Relaxed structures: V3Te2Se4

A uniaxial stress strained V3Te2Se4 along [010]. Positive strain is tensile. Indices refer to the conventional cell of the ordered crystal (Cm). The atoms and the rest of the lattice relaxed, so that the only stress is the imposed one.

V3Te2Se4 (Cm), -2% uniaxial strain along [010], relaxed in r2SCAN+D3(BJ) (VASP):
{"group": "Cm", "cell": {"a": 13.944, "b": 3.33, "c": 8.813, "beta": 111.6}, "sites": [["Se", "2a", 0.0148, 0, 0.2916], ["Se", "2a", 0.2858, 0, 0.3902], ["Se", "2a", 0.3683, 0, 0.981], ["Se", "2a", 0.4788, 0.5, 0.6954], ["Te", "2a", 0.1574, 0.5, 0.0148], ["Te", "2a", 0.192, 0.5, 0.6287], ["V", "2a", 0.0022, 0, 0.995], ["V", "2a", 0.1414, 0.5, 0.2939], ["V", "2a", 0.3593, 0, 0.7094]]}

V3Te2Se4 (Cm), -2% uniaxial strain along [010], relaxed in rev-vdW-DF2 (VASP):
{"group": "Cm", "cell": {"a": 13.984, "b": 3.312, "c": 8.792, "beta": 111.45}, "sites": [["Se", "2a", 0.0128, 0, 0.2934], ["Se", "2a", 0.2859, 0, 0.3905], ["Se", "2a", 0.3675, 0, 0.9842], ["Se", "2a", 0.4807, 0.5, 0.693], ["Te", "2a", 0.1584, 0.5, 0.0131], ["Te", "2a", 0.1924, 0.5, 0.6285], ["V", "2a", 0.0018, 0, 0.994], ["V", "2a", 0.1399, 0.5, 0.2922], ["V", "2a", 0.3605, 0, 0.7112]]}

V3Te2Se4 (Cm), -1% uniaxial strain along [010], relaxed in r2SCAN+D3(BJ) (VASP):
{"group": "Cm", "cell": {"a": 13.859, "b": 3.364, "c": 8.795, "beta": 111.48}, "sites": [["Se", "2a", 0.0147, 0, 0.2921], ["Se", "2a", 0.2859, 0, 0.3898], ["Se", "2a", 0.3681, 0, 0.9808], ["Se", "2a", 0.479, 0.5, 0.6956], ["Te", "2a", 0.1571, 0.5, 0.0143], ["Te", "2a", 0.1922, 0.5, 0.6288], ["V", "2a", 0.0022, 0, 0.9954], ["V", "2a", 0.1411, 0.5, 0.294], ["V", "2a", 0.3597, 0, 0.7092]]}

V3Te2Se4 (Cm), -1% uniaxial strain along [010], relaxed in rev-vdW-DF2 (VASP):
{"group": "Cm", "cell": {"a": 13.888, "b": 3.346, "c": 8.779, "beta": 111.34}, "sites": [["Se", "2a", 0.0124, 0, 0.2937], ["Se", "2a", 0.286, 0, 0.3902], ["Se", "2a", 0.3671, 0, 0.9837], ["Se", "2a", 0.4811, 0.5, 0.6934], ["Te", "2a", 0.1584, 0.5, 0.0129], ["Te", "2a", 0.1925, 0.5, 0.6284], ["V", "2a", 0.0019, 0, 0.9944], ["V", "2a", 0.1396, 0.5, 0.2922], ["V", "2a", 0.3609, 0, 0.7111]]}

V3Te2Se4 (Cm), +1% uniaxial strain along [010], relaxed in r2SCAN+D3(BJ) (VASP):
{"group": "Cm", "cell": {"a": 13.718, "b": 3.431, "c": 8.756, "beta": 111.26}, "sites": [["Se", "2a", 0.0146, 0, 0.2931], ["Se", "2a", 0.2857, 0, 0.3889], ["Se", "2a", 0.368, 0, 0.981], ["Se", "2a", 0.4791, 0.5, 0.6951], ["Te", "2a", 0.1564, 0.5, 0.0134], ["Te", "2a", 0.1931, 0.5, 0.6294], ["V", "2a", 0.002, 0, 0.9958], ["V", "2a", 0.1405, 0.5, 0.2943], ["V", "2a", 0.3605, 0, 0.7092]]}

V3Te2Se4 (Cm), +1% uniaxial strain along [010], relaxed in rev-vdW-DF2 (VASP):
{"group": "Cm", "cell": {"a": 13.726, "b": 3.413, "c": 8.744, "beta": 111.13}, "sites": [["Se", "2a", 0.0123, 0, 0.2947], ["Se", "2a", 0.2861, 0, 0.3892], ["Se", "2a", 0.3668, 0, 0.9836], ["Se", "2a", 0.4814, 0.5, 0.6934], ["Te", "2a", 0.1578, 0.5, 0.012], ["Te", "2a", 0.1931, 0.5, 0.6287], ["V", "2a", 0.0019, 0, 0.9951], ["V", "2a", 0.139, 0.5, 0.2924], ["V", "2a", 0.3616, 0, 0.7109]]}

V3Te2Se4 (Cm), +2% uniaxial strain along [010], relaxed in r2SCAN+D3(BJ) (VASP):
{"group": "Cm", "cell": {"a": 13.661, "b": 3.465, "c": 8.739, "beta": 111.18}, "sites": [["Se", "2a", 0.0147, 0, 0.2935], ["Se", "2a", 0.2856, 0, 0.3884], ["Se", "2a", 0.368, 0, 0.9812], ["Se", "2a", 0.479, 0.5, 0.6947], ["Te", "2a", 0.1561, 0.5, 0.0131], ["Te", "2a", 0.1937, 0.5, 0.6298], ["V", "2a", 0.0019, 0, 0.9958], ["V", "2a", 0.1402, 0.5, 0.2944], ["V", "2a", 0.3609, 0, 0.7091]]}

V3Te2Se4 (Cm), +2% uniaxial strain along [010], relaxed in rev-vdW-DF2 (VASP):
{"group": "Cm", "cell": {"a": 13.657, "b": 3.447, "c": 8.728, "beta": 111.05}, "sites": [["Se", "2a", 0.0123, 0, 0.2952], ["Se", "2a", 0.2861, 0, 0.3887], ["Se", "2a", 0.3667, 0, 0.9837], ["Se", "2a", 0.4814, 0.5, 0.6932], ["Te", "2a", 0.1575, 0.5, 0.0115], ["Te", "2a", 0.1934, 0.5, 0.629], ["V", "2a", 0.0018, 0, 0.9953], ["V", "2a", 0.1388, 0.5, 0.2925], ["V", "2a", 0.362, 0, 0.7108]]}

V3Te2Se4 (Cm), +2% uniaxial strain along [010], other dimensions held, relaxed in r2SCAN+D3(BJ) (VASP):
{"group": "Cm", "cell": {"a": 13.786, "b": 3.465, "c": 8.772, "beta": 111.35}, "sites": [["Se", "2a", 0.0159, 0, 0.2931], ["Se", "2a", 0.2848, 0, 0.3887], ["Se", "2a", 0.3689, 0, 0.9809], ["Se", "2a", 0.4779, 0.5, 0.6949], ["Te", "2a", 0.1551, 0.5, 0.0131], ["Te", "2a", 0.1942, 0.5, 0.63], ["V", "2a", 0.0019, 0, 0.9957], ["V", "2a", 0.1406, 0.5, 0.2946], ["V", "2a", 0.3606, 0, 0.709]]}

V3Te2Se4 (Cm), +2% uniaxial strain along [010], other dimensions held, relaxed in rev-vdW-DF2 (VASP):
{"group": "Cm", "cell": {"a": 13.804, "b": 3.447, "c": 8.76, "beta": 111.22}, "sites": [["Se", "2a", 0.0137, 0, 0.2948], ["Se", "2a", 0.2849, 0, 0.3891], ["Se", "2a", 0.3678, 0, 0.9836], ["Se", "2a", 0.4802, 0.5, 0.6932], ["Te", "2a", 0.1564, 0.5, 0.0113], ["Te", "2a", 0.1943, 0.5, 0.6294], ["V", "2a", 0.0018, 0, 0.9951], ["V", "2a", 0.1391, 0.5, 0.2926], ["V", "2a", 0.3618, 0, 0.7108]]}
